Relaxed structures: CoSi

In CoSi, every Si atom was replaced by V, Mn or Zr. Each began in the structure of CoSi, and the atoms and the lattice relaxed within its symmetry.

CoSi (Pm-3m), spin-polarized, relaxed in MS-B86bl (VASP):
{"group": "Pm-3m", "cell": {"a": 2.77}, "sites": [["Co", "1a", 0, 0, 0], ["Si", "1b", 0.5, 0.5, 0.5]]}

CoV (Pm-3m), spin-polarized, relaxed in MS-B86bl (VASP):
{"group": "Pm-3m", "cell": {"a": 2.89}, "sites": [["Co", "1a", 0, 0, 0], ["V", "1b", 0.5, 0.5, 0.5]]}

CoMn (Pm-3m), spin-polarized, relaxed in MS-B86bl (VASP):
{"group": "Pm-3m", "cell": {"a": 2.839}, "sites": [["Co", "1a", 0, 0, 0], ["Mn", "1b", 0.5, 0.5, 0.5]]}

CoMn (Pm-3m), spin-polarized, relaxed in HSEsol (our DFT code) (doubtful):
{"group": "Pm-3m", "cell": {"a": 2.946}, "sites": [["Co", "1a", 0, 0, 0], ["Mn", "1b", 0.5, 0.5, 0.5]]}

CoMn (Pm-3m), spin-polarized, relaxed in HSE06 (our DFT code) (doubtful):
{"group": "Pm-3m", "cell": {"a": 3.049}, "sites": [["Co", "1a", 0, 0, 0], ["Mn", "1b", 0.5, 0.5, 0.5]]}

CoZr (Pm-3m), spin-polarized, not the ground state, relaxed in LDA (GPAW):
{"group": "Pm-3m", "cell": {"a": 3.104}, "sites": [["Co", "1a", 0, 0, 0], ["Zr", "1b", 0.5, 0.5, 0.5]]}

CoZr (Pm-3m), spin-polarized, not the ground state, relaxed in MS-B86bl (VASP):
{"group": "Pm-3m", "cell": {"a": 3.203}, "sites": [["Co", "1a", 0, 0, 0], ["Zr", "1b", 0.5, 0.5, 0.5]]}

CoZr (Pm-3m), spin-polarized, not the ground state, relaxed in HSEsol (our DFT code):
{"group": "Pm-3m", "cell": {"a": 3.205}, "sites": [["Co", "1a", 0, 0, 0], ["Zr", "1b", 0.5, 0.5, 0.5]]}

CoZr (Pm-3m), spin-polarized, not the ground state, relaxed in HSE06 (our DFT code):
{"group": "Pm-3m", "cell": {"a": 3.242}, "sites": [["Co", "1a", 0, 0, 0], ["Zr", "1b", 0.5, 0.5, 0.5]]}

CoZr (Pm-3m), spin-polarized, not the ground state, relaxed in AM05 (SIESTA):
{"group": "Pm-3m", "cell": {"a": 3.14}, "sites": [["Co", "1a", 0, 0, 0], ["Zr", "1b", 0.5, 0.5, 0.5]]}
